Relaxed structures: Ni4CuIn

One point defect at a time was put into Ni4CuIn: O interstitial; N interstitial; H interstitial. The perfect cell has 24 atoms. Its lattice was held, and the atoms relaxed.

Ni4CuIn (F-43m), not the ground state, relaxed in vdW-DF3-opt1 (Quantum ESPRESSO) (doubtful):
{"group": "F-43m", "cell": {"a": 6.652}, "sites": [["Cu", "4a", 0, 0, 0], ["In", "4d", 0.25, 0.25, 0.75], ["Ni", "16e", 0.1254, 0.1254, 0.3746]]}

A neutral O interstitial in Ni4CuIn (F-43m), 24-atom cell, not the ground state, relaxed in r2SCAN (our DFT code) (doubtful):
25
Lattice="0 -6.6635 0 0 0 6.6635 -6.6635 0 0" pbc="T T T"
Cu -0.003 -0.108 0.005
O -4.705 -3.25 0.71
Ni -4.196 -5.882 0.846
Ni -6.066 -4.443 0.768
Ni -0.836 -2.529 0.83
Ni -2.461 -0.83 0.812
In -1.742 -5.025 1.66
In -4.964 -1.437 1.845
Ni -4.217 -4.124 2.425
Ni -2.458 -2.476 2.518
Ni -0.825 -0.847 2.476
Ni -5.865 -5.813 2.569
Cu -0.03 -3.319 3.33
Cu -3.271 -6.637 3.368
Ni -2.565 -4.201 4.098
Ni -0.892 -5.841 4.157
Ni -4.161 -2.474 4.153
Ni -5.88 -0.853 4.236
In -5.01 -5.03 4.931
In -1.622 -1.63 4.954
Ni -0.864 -4.13 5.704
Ni -2.512 -5.8 5.832
Ni -4.14 -0.793 5.783
Ni -5.771 -2.522 5.867
Cu -3.005 -3.258 6.426

A neutral O interstitial in Ni4CuIn (F-43m), 24-atom cell, not the ground state, relaxed in PBEsol (our DFT code) (doubtful):
25
Lattice="0 -6.6436 0 0 0 6.6436 -6.6436 0 0" pbc="T T T"
Cu -0.007 -0.111 0.002
O -4.674 -3.26 0.701
Ni -6.054 -4.437 0.767
Ni -0.823 -2.519 0.829
Ni -2.453 -0.83 0.808
Ni -4.182 -5.864 0.853
In -1.74 -5.008 1.657
In -4.956 -1.44 1.834
Ni -4.219 -4.109 2.424
Ni -2.454 -2.472 2.502
Ni -0.823 -0.841 2.468
Ni -5.842 -5.798 2.573
Cu -0.028 -3.309 3.309
Cu -3.272 -6.617 3.359
Ni -0.891 -5.824 4.146
Ni -2.562 -4.193 4.081
Ni -4.148 -2.464 4.14
Ni -5.864 -0.852 4.229
In -4.994 -5.014 4.928
In -1.619 -1.62 4.93
Ni -0.859 -4.103 5.674
Ni -2.502 -5.773 5.824
Ni -4.126 -0.79 5.77
Ni -5.748 -2.52 5.853
Cu -2.988 -3.235 6.401

A neutral N interstitial in Ni4CuIn (F-43m), 24-atom cell, not the ground state, relaxed in r2SCAN (our DFT code) (doubtful):
25
Lattice="0 -6.6635 0 0 0 6.6635 -6.6635 0 0" pbc="T T T"
Cu -0.056 -0.069 0.038
Cu -3.319 -3.371 0.321
Ni -0.799 -2.478 0.699
Ni -4.201 -5.857 0.896
Ni -5.899 -4.254 0.851
Ni -2.62 -0.981 0.971
In -1.635 -5.149 1.49
In -5.103 -1.664 1.504
Ni -4.208 -4.146 2.538
Ni -0.867 -0.902 2.492
Ni -5.844 -5.911 2.551
Ni -2.179 -2.833 2.628
Cu -3.403 -6.466 3.274
Cu -6.361 -3.231 3.282
Ni -4.166 -2.064 3.796
N -1.421 -3.96 3.933
Ni -1.068 -5.744 4.01
Ni -6.085 -0.879 4.329
Ni -3.069 -3.895 4.629
In -5.178 -5.218 5.054
In -1.796 -1.517 5.078
Ni -0.861 -4.096 5.699
Ni -5.528 -2.743 5.697
Ni -4.218 -0.854 5.827
Ni -2.575 -5.847 5.88

A neutral N interstitial in Ni4CuIn (F-43m), 24-atom cell, not the ground state, relaxed in PBEsol (our DFT code) (doubtful):
25
Lattice="0 -6.6436 0 0 0 6.6436 -6.6436 0 0" pbc="T T T"
Cu -0.069 -0.056 0.035
Cu -3.305 -3.363 0.331
Ni -0.801 -2.46 0.685
Ni -4.188 -5.832 0.889
Ni -5.89 -4.241 0.853
Ni -2.628 -0.981 0.984
In -1.629 -5.135 1.492
In -5.104 -1.658 1.483
Ni -4.197 -4.13 2.532
Ni -0.864 -0.9 2.486
Ni -5.815 -5.903 2.552
Ni -2.164 -2.833 2.623
Cu -3.382 -6.431 3.263
Cu -6.347 -3.226 3.276
Ni -4.153 -2.04 3.76
N -1.418 -3.953 3.92
Ni -1.058 -5.731 3.998
Ni -6.079 -0.889 4.334
Ni -3.066 -3.871 4.623
In -5.159 -5.215 5.037
In -1.801 -1.515 5.061
Ni -0.856 -4.079 5.677
Ni -5.482 -2.758 5.669
Ni -4.202 -0.852 5.806
Ni -2.557 -5.829 5.866

A neutral H interstitial in Ni4CuIn (F-43m), 24-atom cell, not the ground state, relaxed in r2SCAN (our DFT code) (doubtful):
{"group": "R3m", "cell": {"a": 9.424, "c": 11.542}, "sites": [["Cu", "3a", 0, 0, 0.4754], ["Cu", "9b", 0.1671, 0.3343, 0.8287], ["H", "3a", 0, 0, 0.6343], ["In", "3a", 0, 0, 0.2401], ["In", "9b", 0.1671, 0.3342, 0.5788], ["Ni", "3a", 0, 0, 0.8697], ["Ni", "9b", 0.0039, 0.502, 0.8698], ["Ni", "9b", 0.0839, 0.1678, 0.0353], ["Ni", "9b", 0.1704, 0.0852, 0.7055], ["Ni", "18c", 0.0848, 0.4169, 0.0377]]}

A neutral H interstitial in Ni4CuIn (F-43m), 24-atom cell, not the ground state, relaxed in PBEsol (our DFT code) (doubtful):
{"group": "R3m", "cell": {"a": 9.395, "c": 11.507}, "sites": [["Cu", "3a", 0, 0, 0.4749], ["Cu", "9b", 0.167, 0.3341, 0.8289], ["H", "3a", 0, 0, 0.6323], ["In", "3a", 0, 0, 0.2399], ["In", "9b", 0.1668, 0.3337, 0.5791], ["Ni", "3a", 0, 0, 0.8701], ["Ni", "9b", 0.0032, 0.5016, 0.8698], ["Ni", "9b", 0.0839, 0.1678, 0.0355], ["Ni", "9b", 0.1703, 0.0851, 0.7059], ["Ni", "18c", 0.0847, 0.4169, 0.0375]]}

A neutral H interstitial in Ni4CuIn (F-43m), 24-atom cell, not the ground state, relaxed in vdW-DF3-opt1 (Quantum ESPRESSO) (doubtful):
{"group": "R3m", "cell": {"a": 9.407, "c": 11.521}, "sites": [["Cu", "3a", 0, 0, 0.4739], ["Cu", "9b", 0.1672, 0.3344, 0.829], ["H", "3a", 0, 0, 0.6323], ["In", "3a", 0, 0, 0.2395], ["In", "9b", 0.1669, 0.3337, 0.5791], ["Ni", "3a", 0, 0, 0.8698], ["Ni", "9b", 0.0041, 0.502, 0.87], ["Ni", "9b", 0.0839, 0.1678, 0.0352], ["Ni", "9b", 0.1705, 0.0852, 0.7058], ["Ni", "18c", 0.0847, 0.4169, 0.0379]]}
